Relaxed structures: ZnCN2

One point defect at a time was put into ZnCN2: C-on-N antisite; Zn vacancy; F interstitial. The perfect cell has 32 atoms. Its lattice was held, and the atoms relaxed.

A neutral C-on-N antisite in ZnCN2 (R-3m), 32-atom cell, relaxed in r2SCAN (VASP):
{"group": "R3m", "cell": {"a": 6.48, "c": 28.053}, "sites": [["C", "3a", 0, 0, 0.2516], ["C", "3a", 0, 0, 0.7052], ["C", "3a", 0, 0, 0.7513], ["C", "9b", 0.0033, 0.5017, 0.7499], ["C", "9b", 0.1678, 0.3357, 0.5823], ["N", "3a", 0, 0, 0.2077], ["N", "3a", 0, 0, 0.2954], ["N", "3a", 0, 0, 0.7954], ["N", "9b", 0.0021, 0.5011, 0.2051], ["N", "9b", 0.0026, 0.5013, 0.7937], ["N", "9b", 0.0028, 0.5014, 0.7062], ["N", "9b", 0.1704, 0.3408, 0.6258], ["Zn", "3a", 0, 0, 0.4995], ["Zn", "3a", 0, 0, 0.999], ["Zn", "9b", 0.1669, 0.3338, 0.8339], ["Zn", "9b", 0.1705, 0.3409, 0.3348]]}

A neutral C-on-N antisite in ZnCN2 (R-3m), 32-atom cell, relaxed in PBEsol (VASP):
{"group": "R3m", "cell": {"a": 6.449, "c": 28.008}, "sites": [["C", "3a", 0, 0, 0.2483], ["C", "3a", 0, 0, 0.7489], ["C", "3a", 0, 0, 0.7953], ["C", "9b", 0.0028, 0.5014, 0.2511], ["C", "9b", 0.1684, 0.3369, 0.0834], ["N", "3a", 0, 0, 0.2042], ["N", "3a", 0, 0, 0.2924], ["N", "3a", 0, 0, 0.7045], ["N", "9b", 0.008, 0.504, 0.2072], ["N", "9b", 0.1677, 0.3353, 0.6285], ["N", "9b", 0.168, 0.336, 0.0393], ["N", "9b", 0.1681, 0.3363, 0.1273], ["Zn", "3a", 0, 0, 0.0002], ["Zn", "3a", 0, 0, 0.5009], ["Zn", "9b", 0.0003, 0.5002, 0.9997], ["Zn", "9b", 0.0078, 0.5039, 0.4986]]}

A neutral Zn vacancy in ZnCN2 (R-3m), 32-atom cell, relaxed in r2SCAN (VASP):
{"group": "R-3m", "cell": {"a": 6.48, "c": 28.053}, "sites": [["C", "6c", 0, 0, 0.2499], ["C", "18h", 0.0097, 0.5048, 0.2496], ["N", "6c", 0, 0, 0.2061], ["N", "6c", 0, 0, 0.2935], ["N", "18h", 0.0025, 0.5012, 0.7948], ["N", "18h", 0.0264, 0.5132, 0.2925], ["Zn", "3b", 0, 0, 0.5], ["Zn", "9d", 0, 0.5, 0.5], ["Zn", "9e", 0, 0.5, 0]]}

A neutral Zn vacancy in ZnCN2 (R-3m), 32-atom cell, relaxed in PBEsol (VASP):
{"group": "R-3m", "cell": {"a": 6.449, "c": 28.008}, "sites": [["C", "6c", 0, 0, 0.2498], ["C", "18h", 0.0103, 0.5051, 0.2496], ["N", "6c", 0, 0, 0.2058], ["N", "6c", 0, 0, 0.2936], ["N", "18h", 0.0025, 0.5013, 0.7951], ["N", "18h", 0.0276, 0.5138, 0.2928], ["Zn", "3b", 0, 0, 0.5], ["Zn", "9d", 0, 0.5, 0.5], ["Zn", "9e", 0, 0.5, 0]]}

A neutral F interstitial in ZnCN2 (R-3m), 32-atom cell, spin-polarized, relaxed in r2SCAN (VASP):
33
Lattice="6.4796 0 0 -3.2398 -5.6115 0 0 3.741 -9.351" pbc="T T T"
Zn 4.655 1.14 -9.342
F -1.912 -2.029 -8.781
N -0.16 0.113 -8.335
N 4.766 2.962 -8.225
N 3.394 -0.038 -8.145
N 2.073 1.737 -7.828
C -0.089 -0.033 -7.12
C 1.554 -2.798 -7.012
C 3.369 -0.157 -6.936
C 1.795 2.222 -6.771
N -0.015 -0.149 -5.898
N 1.566 -2.954 -5.789
N -1.695 -2.913 -5.659
N 3.301 -0.211 -5.711
Zn -1.58 -1.07 -4.723
Zn 1.6 -1.031 -4.706
Zn -0.042 1.759 -4.719
Zn 3.255 1.746 -4.629
N 1.608 0.799 -3.708
N 0.001 -1.957 -3.593
N 4.894 0.838 -3.571
N 3.217 -1.977 -3.518
C -1.656 -4.476 -2.513
C 1.599 -4.538 -2.379
C -0.091 -1.741 -2.39
C 3.166 -1.757 -2.323
N -1.653 -4.134 -1.359
N 1.518 -4.312 -1.168
N -0.18 -1.531 -1.187
N 3.104 -1.551 -1.103
Zn -0.174 -5.292 -0.206
Zn 1.346 -2.465 -0.208
Zn 2.825 -5.355 -0.062

A neutral F interstitial in ZnCN2 (R-3m), 32-atom cell, spin-polarized, relaxed in PBEsol (VASP):
33
Lattice="6.4493 0 0 -3.2247 -5.5853 0 0 3.7235 -9.3361" pbc="T T T"
F -1.922 -1.872 -8.533
N -0.146 0.135 -8.336
N 3.326 0.037 -8.171
N 4.725 2.984 -8.242
N 2.043 1.802 -7.854
C -0.074 -0.014 -7.116
C 1.537 -2.768 -7.024
C 3.331 -0.135 -6.961
C 1.788 2.233 -6.765
N -0.002 -0.145 -5.889
N 1.561 -2.941 -5.799
N 3.281 -0.237 -5.733
N -1.648 -2.926 -5.614
Zn -1.571 -1.072 -4.745
Zn 1.599 -1.035 -4.715
Zn -0.033 1.749 -4.72
Zn 3.235 1.741 -4.627
N 1.614 0.772 -3.685
N 0.006 -1.939 -3.579
N 4.862 0.824 -3.608
N 3.195 -1.979 -3.524
C -1.653 -4.495 -2.484
C 1.581 -4.539 -2.404
C -0.066 -1.729 -2.372
C 3.14 -1.756 -2.324
N -1.679 -4.183 -1.311
N 1.503 -4.329 -1.187
N -0.136 -1.528 -1.156
N 3.076 -1.554 -1.097
Zn 1.348 -2.538 -0.199
Zn -0.183 -5.321 -0.149
Zn 2.859 -5.338 -0.105
Zn 4.649 -2.586 -0.014
